Relaxed structures: K2HfTeO6

A uniaxial stress strained K2HfTeO6 along [001]. Positive strain is tensile. Indices refer to the conventional cell of the ordered crystal (Fm-3m). The atoms and the rest of the lattice relaxed, so that the only stress is the imposed one.

K2HfTeO6 (Fm-3m), relaxed in r2SCAN+D3(BJ) (our DFT code):
{"group": "Fm-3m", "cell": {"a": 7.985}, "sites": [["Hf", "4a", 0, 0, 0], ["K", "8c", 0.25, 0.25, 0.25], ["O", "24e", 0, 0, 0.2594], ["Te", "4b", 0, 0, 0.5]]}

K2HfTeO6 (Fm-3m), relaxed in r2SCAN-L (VASP):
{"group": "Fm-3m", "cell": {"a": 8.012}, "sites": [["Hf", "4a", 0, 0, 0], ["K", "8c", 0.25, 0.25, 0.25], ["O", "24e", 0, 0, 0.2587], ["Te", "4b", 0, 0, 0.5]]}

K2HfTeO6 (Fm-3m), -2.4% uniaxial strain along [001], relaxed in r2SCAN (our DFT code):
{"group": "I4/mmm", "cell": {"a": 5.684, "c": 7.816}, "sites": [["Hf", "2a", 0, 0, 0], ["K", "4d", 0, 0.5, 0.25], ["O", "4e", 0, 0, 0.2584], ["O", "8h", 0.2401, 0.2401, 0.5], ["Te", "2b", 0, 0, 0.5]]}

K2HfTeO6 (Fm-3m), -2.4% uniaxial strain along [001], relaxed in PBEsol (our DFT code):
{"group": "I4/mmm", "cell": {"a": 5.683, "c": 7.816}, "sites": [["Hf", "2a", 0, 0, 0], ["K", "4d", 0, 0.5, 0.25], ["O", "4e", 0, 0, 0.2575], ["O", "8h", 0.2412, 0.2412, 0.5], ["Te", "2b", 0, 0, 0.5]]}

K2HfTeO6 (Fm-3m), -2.4% uniaxial strain along [001], relaxed in r2SCAN+D3(BJ) (our DFT code):
{"group": "I4/mmm", "cell": {"a": 5.667, "c": 7.794}, "sites": [["Hf", "2a", 0, 0, 0], ["K", "4d", 0, 0.5, 0.25], ["O", "4e", 0, 0, 0.2583], ["O", "8h", 0.2402, 0.2402, 0.5], ["Te", "2b", 0, 0, 0.5]]}

K2HfTeO6 (Fm-3m), -2.4% uniaxial strain along [001], relaxed in r2SCAN-L (VASP):
{"group": "I4/mmm", "cell": {"a": 5.686, "c": 7.819}, "sites": [["Hf", "2a", 0, 0, 0], ["K", "4d", 0, 0.5, 0.25], ["O", "4e", 0, 0, 0.2577], ["O", "8h", 0.241, 0.241, 0.5], ["Te", "2b", 0, 0, 0.5]]}

K2HfTeO6 (Fm-3m), -1.2% uniaxial strain along [001], relaxed in r2SCAN (our DFT code):
{"group": "I4/mmm", "cell": {"a": 5.673, "c": 7.912}, "sites": [["Hf", "2a", 0, 0, 0], ["K", "4d", 0, 0.5, 0.25], ["O", "4e", 0, 0, 0.2589], ["O", "8h", 0.2403, 0.2403, 0.5], ["Te", "2b", 0, 0, 0.5]]}

K2HfTeO6 (Fm-3m), -1.2% uniaxial strain along [001], relaxed in PBEsol (our DFT code):
{"group": "I4/mmm", "cell": {"a": 5.673, "c": 7.912}, "sites": [["Hf", "2a", 0, 0, 0], ["K", "4d", 0, 0.5, 0.25], ["O", "4e", 0, 0, 0.258], ["O", "8h", 0.2414, 0.2414, 0.5], ["Te", "2b", 0, 0, 0.5]]}

K2HfTeO6 (Fm-3m), -1.2% uniaxial strain along [001], relaxed in r2SCAN+D3(BJ) (our DFT code):
{"group": "I4/mmm", "cell": {"a": 5.657, "c": 7.89}, "sites": [["Hf", "2a", 0, 0, 0], ["K", "4d", 0, 0.5, 0.25], ["O", "4e", 0, 0, 0.2588], ["O", "8h", 0.2404, 0.2404, 0.5], ["Te", "2b", 0, 0, 0.5]]}

K2HfTeO6 (Fm-3m), -1.2% uniaxial strain along [001], relaxed in r2SCAN-L (VASP):
{"group": "I4/mmm", "cell": {"a": 5.676, "c": 7.915}, "sites": [["Hf", "2a", 0, 0, 0], ["K", "4d", 0, 0.5, 0.25], ["O", "4e", 0, 0, 0.2581], ["O", "8h", 0.2411, 0.2411, 0.5], ["Te", "2b", 0, 0, 0.5]]}

K2HfTeO6 (Fm-3m), +1.2% uniaxial strain along [001], relaxed in r2SCAN (our DFT code):
{"group": "I4/mmm", "cell": {"a": 5.652, "c": 8.104}, "sites": [["Hf", "2a", 0, 0, 0], ["K", "4d", 0, 0.5, 0.25], ["O", "4e", 0, 0, 0.2602], ["O", "8h", 0.2408, 0.2408, 0.5], ["Te", "2b", 0, 0, 0.5]]}

K2HfTeO6 (Fm-3m), +1.2% uniaxial strain along [001], relaxed in PBEsol (our DFT code):
{"group": "I4/mmm", "cell": {"a": 5.653, "c": 8.104}, "sites": [["Hf", "2a", 0, 0, 0], ["K", "4d", 0, 0.5, 0.25], ["O", "4e", 0, 0, 0.2591], ["O", "8h", 0.2417, 0.2417, 0.5], ["Te", "2b", 0, 0, 0.5]]}

K2HfTeO6 (Fm-3m), +1.2% uniaxial strain along [001], relaxed in r2SCAN+D3(BJ) (our DFT code):
{"group": "I4/mmm", "cell": {"a": 5.637, "c": 8.081}, "sites": [["Hf", "2a", 0, 0, 0], ["K", "4d", 0, 0.5, 0.25], ["O", "4e", 0, 0, 0.2601], ["O", "8h", 0.2408, 0.2408, 0.5], ["Te", "2b", 0, 0, 0.5]]}

K2HfTeO6 (Fm-3m), +1.2% uniaxial strain along [001], relaxed in r2SCAN-L (VASP):
{"group": "I4/mmm", "cell": {"a": 5.655, "c": 8.108}, "sites": [["Hf", "2a", 0, 0, 0], ["K", "4d", 0, 0.5, 0.25], ["O", "4e", 0, 0, 0.2593], ["O", "8h", 0.2416, 0.2416, 0.5], ["Te", "2b", 0, 0, 0.5]]}

K2HfTeO6 (Fm-3m), +2.4% uniaxial strain along [001], relaxed in r2SCAN (our DFT code):
{"group": "I4/mmm", "cell": {"a": 5.643, "c": 8.2}, "sites": [["Hf", "2a", 0, 0, 0], ["K", "4d", 0, 0.5, 0.25], ["O", "4e", 0, 0, 0.261], ["O", "8h", 0.241, 0.241, 0.5], ["Te", "2b", 0, 0, 0.5]]}

K2HfTeO6 (Fm-3m), +2.4% uniaxial strain along [001], relaxed in PBEsol (our DFT code):
{"group": "I4/mmm", "cell": {"a": 5.644, "c": 8.201}, "sites": [["Hf", "2a", 0, 0, 0], ["K", "4d", 0, 0.5, 0.25], ["O", "4e", 0, 0, 0.2598], ["O", "8h", 0.242, 0.242, 0.5], ["Te", "2b", 0, 0, 0.5]]}

K2HfTeO6 (Fm-3m), +2.4% uniaxial strain along [001], relaxed in r2SCAN+D3(BJ) (our DFT code):
{"group": "I4/mmm", "cell": {"a": 5.627, "c": 8.177}, "sites": [["Hf", "2a", 0, 0, 0], ["K", "4d", 0, 0.5, 0.25], ["O", "4e", 0, 0, 0.2609], ["O", "8h", 0.2411, 0.2411, 0.5], ["Te", "2b", 0, 0, 0.5]]}

K2HfTeO6 (Fm-3m), +2.4% uniaxial strain along [001], relaxed in r2SCAN-L (VASP):
{"group": "I4/mmm", "cell": {"a": 5.646, "c": 8.204}, "sites": [["Hf", "2a", 0, 0, 0], ["K", "4d", 0, 0.5, 0.25], ["O", "4e", 0, 0, 0.2601], ["O", "8h", 0.2418, 0.2418, 0.5], ["Te", "2b", 0, 0, 0.5]]}

K2HfTeO6 (Fm-3m), +2.4% uniaxial strain along [001], other dimensions held, relaxed in r2SCAN (our DFT code):
{"group": "I4/mmm", "cell": {"a": 5.662, "c": 8.2}, "sites": [["Hf", "2a", 0, 0, 0], ["K", "4d", 0, 0.5, 0.25], ["O", "4e", 0, 0, 0.2609], ["O", "8h", 0.2409, 0.2409, 0.5], ["Te", "2b", 0, 0, 0.5]]}

K2HfTeO6 (Fm-3m), +2.4% uniaxial strain along [001], other dimensions held, relaxed in PBEsol (our DFT code):
{"group": "I4/mmm", "cell": {"a": 5.663, "c": 8.201}, "sites": [["Hf", "2a", 0, 0, 0], ["K", "4d", 0, 0.5, 0.25], ["O", "4e", 0, 0, 0.2597], ["O", "8h", 0.2419, 0.2419, 0.5], ["Te", "2b", 0, 0, 0.5]]}

K2HfTeO6 (Fm-3m), +2.4% uniaxial strain along [001], other dimensions held, relaxed in r2SCAN+D3(BJ) (our DFT code):
{"group": "I4/mmm", "cell": {"a": 5.647, "c": 8.177}, "sites": [["Hf", "2a", 0, 0, 0], ["K", "4d", 0, 0.5, 0.25], ["O", "4e", 0, 0, 0.2608], ["O", "8h", 0.241, 0.241, 0.5], ["Te", "2b", 0, 0, 0.5]]}

K2HfTeO6 (Fm-3m), +2.4% uniaxial strain along [001], other dimensions held, relaxed in r2SCAN-L (VASP):
{"group": "I4/mmm", "cell": {"a": 5.665, "c": 8.204}, "sites": [["Hf", "2a", 0, 0, 0], ["K", "4d", 0, 0.5, 0.25], ["O", "4e", 0, 0, 0.26], ["O", "8h", 0.2417, 0.2417, 0.5], ["Te", "2b", 0, 0, 0.5]]}
